Relaxed structures: CrSb2

One point defect at a time was put into CrSb2: Sb-on-Cr antisite; Sb vacancy; Li interstitial. The perfect cell has 24 atoms. Its lattice was held, and the atoms relaxed.

CrSb2 (I4/mcm), spin-polarized, relaxed in PBEsol (VASP):
{"group": "I4/mcm", "cell": {"a": 6.415, "c": 5.659}, "sites": [["Cr", "4a", 0, 0, 0.25], ["Sb", "8h", 0.16, 0.34, 0.5]]}

A neutral Sb-on-Cr antisite in CrSb2 (I4/mcm), 24-atom cell, spin-polarized, relaxed in PBEsol (VASP):
{"group": "I422", "cell": {"a": 9.073, "c": 11.319}, "sites": [["Cr", "2a", 0, 0, 0], ["Cr", "4c", 0, 0.5, 0], ["Cr", "4d", 0, 0.5, 0.25], ["Cr", "4e", 0, 0, 0.2519], ["Sb", "2b", 0, 0, 0.5], ["Sb", "16k", 0.0906, 0.2497, 0.1235], ["Sb", "16k", 0.0922, 0.2658, 0.635]]}

A neutral Sb vacancy in CrSb2 (I4/mcm), 24-atom cell, spin-polarized, relaxed in PBEsol (VASP):
{"group": "Imm2", "cell": {"a": 9.073, "b": 11.319, "c": 9.073}, "sites": [["Cr", "8e", 0.238, 0.1309, 0.7464], ["Cr", "8e", 0.2499, 0.3772, 0.7524], ["Sb", "2a", 0, 0, 0.3367], ["Sb", "2a", 0, 0, 0.6562], ["Sb", "2b", 0, 0.5, 0.6503], ["Sb", "4c", 0.1594, 0.5, 0.008], ["Sb", "4c", 0.1654, 0, 0.9925], ["Sb", "4d", 0, 0.2569, 0.8449], ["Sb", "4d", 0, 0.2634, 0.1687], ["Sb", "8e", 0.1595, 0.2556, 0.4983]]}

A neutral Li interstitial in CrSb2 (I4/mcm), 24-atom cell, spin-polarized, relaxed in PBEsol (VASP):
25
Lattice="0 -6.4153 -5.6594 -6.4153 0 5.6594 0 6.4153 -5.6594" pbc="T T T"
Cr -0.034 0.024 -7.098
Sb -4.352 -1.078 -5.998
Sb -2.13 1.145 -5.998
Sb -1.072 -2.136 -5.719
Sb -1.049 4.257 -5.611
Cr -3.241 -3.087 -4.269
Cr -6.36 0.033 -4.269
Li -3.248 0.041 -4.269
Cr -0.121 0.033 -4.269
Cr -3.241 3.152 -4.269
Sb -1.048 -4.188 -2.929
Sb -5.41 -2.135 -2.819
Sb -1.072 2.203 -2.819
Sb -2.203 5.41 -2.848
Sb -2.131 -1.076 -2.545
Sb -4.354 1.146 -2.536
Cr -3.25 -3.173 -1.44
Cr -0.034 0.042 -1.44
Cr -3.232 3.242 -1.439
Sb -5.41 -4.213 -0.059
Sb -4.28 -1.005 -0.031
Sb -2.203 1.072 -0.031
Sb -5.435 2.228 0.052
Sb -5.435 -2.16 2.73
Sb -4.28 1.072 2.812
